Relaxed structures: ZrTiSe4

In ZrTiSe4, one Se atom in 16 (next to 2 Ti and 1 Zr) was replaced by N or Ge. All runs used one cell of 24 atoms, in which the atoms and the lattice relaxed.

ZrTiSe4 (P2/m), relaxed in optPBE-vdW (VASP):
{"group": "P2/m", "cell": {"a": 6.279, "b": 3.698, "c": 6.411, "beta": 90.06}, "sites": [["Se", "2m", 0.2457, 0, 0.3451], ["Se", "2n", 0.254, 0.5, 0.8219], ["Ti", "1f", 0, 0.5, 0.5], ["Zr", "1a", 0, 0, 0]]}

N substituting for Se (next to 2 Ti and 1 Zr) in ZrTiSe4 (P2/m), 1 in 16, relaxed in r2SCAN+D3(BJ) (our DFT code):
24
Lattice="-6.2819 0 -6.0275 6.3287 0 -6.0283 0.0234 -7.2827 -6.0279" pbc="T T T"
Se 1.186 -5.472 -13.598
Ti -3.229 -5.717 -11.971
Ti 3.239 -5.445 -12.045
Zr 0.029 -3.658 -12.03
Se -1.131 -5.491 -10.456
Se -4.087 -3.703 -10.535
Se 2.219 -3.58 -10.535
Se 5.243 -5.459 -10.444
Se -1.062 -1.824 -10.444
Se 1.112 -5.437 -7.612
Se -5.193 -1.845 -7.612
Se 1.163 -1.811 -7.57
Se -2.087 0 -7.589
Se 4.126 -3.66 -7.501
Se -2.179 -3.623 -7.5
Se 4.218 0 -7.474
Zr 0.006 -3.625 -6.002
Ti 3.216 -1.838 -6.017
Zr 0.04 0 -5.966
Ti -3.252 -1.566 -5.943
Zr -6.091 0 -5.903
N -4.094 0 -5.267
Se 2.227 0 -4.476
Se -1.154 -1.791 -4.429

N substituting for Se (next to 2 Ti and 1 Zr) in ZrTiSe4 (P2/m), 1 in 16, relaxed in rVV10 (our DFT code):
24
Lattice="-6.3535 0 -6.0649 6.4002 0 -6.0652 0.0234 -7.369 -6.0651" pbc="T T T"
Se 1.193 -5.537 -13.703
Ti 3.281 -5.509 -12.124
Zr 0.033 -3.703 -12.104
Ti -3.271 -5.79 -12.033
Se -4.135 -3.749 -10.58
Se 2.242 -3.62 -10.58
Se -1.142 -5.556 -10.5
Se 5.304 -5.526 -10.49
Se -1.073 -1.843 -10.49
Se 1.126 -5.501 -7.681
Se -5.251 -1.868 -7.68
Se -2.201 -3.67 -7.565
Se 4.176 -3.699 -7.565
Se 1.17 -1.832 -7.638
Se -2.113 0 -7.65
Se 4.263 0 -7.546
Ti 3.257 -1.86 -6.059
Zr 0.01 -3.666 -6.039
Ti -3.295 -1.579 -5.968
Zr 0.043 0 -6.001
Zr -6.162 0 -5.941
N -4.148 0 -5.288
Se 2.251 0 -4.486
Se -1.165 -1.813 -4.435

N substituting for Se (next to 2 Ti and 1 Zr) in ZrTiSe4 (P2/m), 1 in 16, relaxed in optPBE-vdW (VASP):
24
Lattice="-6.3338 0 -6.2358 6.3724 0 -6.2278 0.0193 -7.3455 -6.2318" pbc="T T T"
Se 1.181 -5.521 -14.032
Ti -3.264 -5.766 -12.377
Ti 3.259 -5.491 -12.45
Zr 0.023 -3.691 -12.435
Se -4.13 -3.737 -10.916
Se 2.223 -3.609 -10.912
Se -1.145 -5.537 -10.835
Se 5.277 -5.51 -10.82
Se -1.076 -1.836 -10.824
Se -5.238 -1.864 -7.851
Se 1.116 -5.482 -7.847
Se 1.162 -1.825 -7.8
Se -2.104 0 -7.821
Se -2.195 -3.657 -7.734
Se 4.158 -3.688 -7.73
Se 4.243 0 -7.708
Zr 0.004 -3.655 -6.204
Ti 3.24 -1.855 -6.218
Zr 0.039 0 -6.163
Ti -3.284 -1.579 -6.146
Zr -6.142 0 -6.116
N -4.137 0 -5.464
Se -1.164 -1.808 -4.604
Se 2.238 0 -4.646

N substituting for Se (next to 2 Ti and 1 Zr) in ZrTiSe4 (P2/m), 1 in 16, relaxed in HSE06+D3(BJ) (our DFT code):
24
Lattice="-6.1802 0 -5.7879 6.2293 0 -5.7919 0.0245 -7.1567 -5.7899" pbc="T T T"
Se 1.175 -5.378 -13.141
Ti 3.187 -5.354 -11.572
Zr 0.034 -3.598 -11.564
Ti -3.167 -5.608 -11.489
Se -4.017 -3.631 -10.056
Se 2.187 -3.526 -10.058
Se -1.101 -5.396 -9.973
Se 5.149 -5.352 -9.968
Se -1.056 -1.804 -9.966
Se 1.1 -5.352 -7.371
Se -5.105 -1.805 -7.369
Se 1.151 -1.779 -7.351
Se 4.052 -3.607 -7.264
Se -2.153 -3.549 -7.262
Se -2.06 0 -7.346
Se 4.154 0 -7.239
Zr 0.009 -3.559 -5.774
Ti 3.162 -1.803 -5.782
Ti -3.191 -1.548 -5.699
Zr 0.04 0 -5.741
Zr -5.995 0 -5.648
N -4.017 0 -5.006
Se -1.126 -1.761 -4.183
Se 2.195 0 -4.243

N substituting for Se (next to 2 Ti and 1 Zr) in ZrTiSe4 (P2/m), 1 in 16, relaxed in LDA (CP2K):
24
Lattice="-6.1463 0 -5.884 6.1896 0 -5.8822 0.0216 -7.1224 -5.8831" pbc="T T T"
Se 1.159 -5.346 -13.321
Ti -3.15 -5.573 -11.687
Ti 3.162 -5.33 -11.747
Zr 0.028 -3.58 -11.739
Se -1.105 -5.371 -10.154
Se -3.997 -3.624 -10.232
Se 2.17 -3.499 -10.231
Se 5.116 -5.335 -10.14
Se -1.052 -1.787 -10.141
Se 1.089 -5.319 -7.478
Se -5.079 -1.803 -7.479
Se -2.042 0 -7.46
Se 4.03 -3.579 -7.368
Se -2.138 -3.543 -7.369
Se 1.138 -1.776 -7.438
Se 4.124 0 -7.337
Zr 0.007 -3.543 -5.856
Ti 3.141 -1.792 -5.864
Ti -3.172 -1.549 -5.804
Zr -5.967 0 -5.757
Zr 0.036 0 -5.836
N -3.999 0 -5.117
Se -1.126 -1.752 -4.271
Se 2.174 0 -4.316

Ge substituting for Se (next to 2 Ti and 1 Zr) in ZrTiSe4 (P2/m), 1 in 16, relaxed in r2SCAN+D3(BJ) (our DFT code):
24
Lattice="-6.2857 0 -5.9222 6.4104 0 -6.0045 0.0623 -7.366 -5.9633" pbc="T T T"
Se 1.255 -5.544 -13.51
Ti -3.044 -5.48 -11.942
Ti 3.285 -5.499 -11.928
Zr 0.111 -3.696 -11.927
Se 5.362 -5.535 -10.409
Se -4.038 -3.664 -10.385
Se 2.31 -3.702 -10.426
Se -0.986 -1.831 -10.368
Se -1.002 -5.533 -10.347
Se 4.163 0 -7.553
Se 1.194 -5.531 -7.512
Se -2.125 -3.713 -7.469
Se 4.223 -3.653 -7.51
Se -5.154 -1.836 -7.471
Se 1.193 -1.822 -7.547
Se -2.153 0 -7.426
Zr 6.349 0 -6.05
Zr 0.049 -3.67 -5.964
Ti -3.106 -1.886 -5.978
Ti 3.223 -1.867 -5.965
Zr 0.07 0 -5.937
Se 2.273 0 -4.464
Se -1.064 -1.833 -4.383
Ge -3.984 0 -4.358

Ge substituting for Se (next to 2 Ti and 1 Zr) in ZrTiSe4 (P2/m), 1 in 16, relaxed in rVV10 (our DFT code):
24
Lattice="-6.3499 0 -6.0079 6.4468 0 -6.0605 0.0484 -7.4286 -6.0342" pbc="T T T"
Se 1.246 -5.597 -13.686
Ti -3.099 -5.525 -12.11
Ti 3.275 -5.547 -12.057
Zr 0.086 -3.724 -12.069
Se -1.054 -5.581 -10.457
Se 5.389 -5.584 -10.5
Se -4.102 -3.703 -10.5
Se 2.297 -3.725 -10.526
Se -1.009 -1.844 -10.474
Se 1.198 -1.832 -7.651
Se 1.182 -5.572 -7.626
Se -2.154 -3.734 -7.583
Se 4.245 -3.694 -7.609
Se -5.216 -1.857 -7.6
Se 4.196 0 -7.646
Se -2.178 0 -7.549
Ti -3.147 -1.904 -6.076
Zr 6.38 0 -6.113
Zr 0.037 -3.704 -6.035
Ti 3.226 -1.881 -6.022
Zr 0.047 0 -6.008
Se 2.268 0 -4.491
Se -1.103 -1.848 -4.423
Ge -4.015 0 -4.345

Ge substituting for Se (next to 2 Ti and 1 Zr) in ZrTiSe4 (P2/m), 1 in 16, relaxed in optPBE-vdW (VASP):
24
Lattice="-6.3318 0 -6.1101 6.4415 0 -6.1781 0.0549 -7.4188 -6.1441" pbc="T T T"
Se 1.25 -5.584 -13.897
Ti -3.08 -5.518 -12.322
Ti 3.286 -5.54 -12.282
Zr 0.097 -3.721 -12.285
Se 2.307 -3.722 -10.752
Se -1.036 -5.578 -10.679
Se 5.394 -5.576 -10.73
Se -4.079 -3.697 -10.718
Se -0.993 -1.843 -10.696
Se 1.196 -1.835 -7.753
Se 4.198 0 -7.752
Se 1.183 -5.563 -7.729
Se -2.142 -3.734 -7.685
Se 4.244 -3.685 -7.719
Se -5.204 -1.856 -7.695
Se -2.168 0 -7.651
Ti -3.135 -1.901 -6.178
Zr 6.376 0 -6.229
Zr 0.043 -3.697 -6.141
Ti 3.231 -1.879 -6.138
Zr 0.058 0 -6.121
Se 2.272 0 -4.609
Se -1.091 -1.841 -4.535
Ge -4.009 0 -4.493

Ge substituting for Se (next to 2 Ti and 1 Zr) in ZrTiSe4 (P2/m), 1 in 16, relaxed in LDA (CP2K):
24
Lattice="-6.1256 0 -5.8414 6.1773 0 -5.8484 0.0258 -7.1269 -5.8449" pbc="T T T"
Se 1.179 -5.384 -13.312
Ti -3.013 -5.286 -11.743
Ti 3.112 -5.343 -11.672
Zr 0.056 -3.569 -11.699
Se -1.09 -5.357 -10.097
Se 5.141 -5.355 -10.108
Se -3.985 -3.557 -10.142
Se 2.166 -3.57 -10.145
Se -1.01 -1.772 -10.105
Se 1.153 -1.743 -7.467
Se 1.119 -5.34 -7.437
Se -2.096 -3.572 -7.396
Se 4.055 -3.555 -7.399
Se -5.033 -1.787 -7.434
Se -2.128 0 -7.365
Se 4.022 0 -7.431
Zr 0.03 -3.558 -5.854
Ti -3.039 -1.841 -5.898
Zr 6.126 0 -5.894
Ti 3.087 -1.784 -5.827
Zr 0.015 0 -5.833
Se -1.116 -1.77 -4.252
Se 2.148 0 -4.299
Ge -3.896 0 -4.077
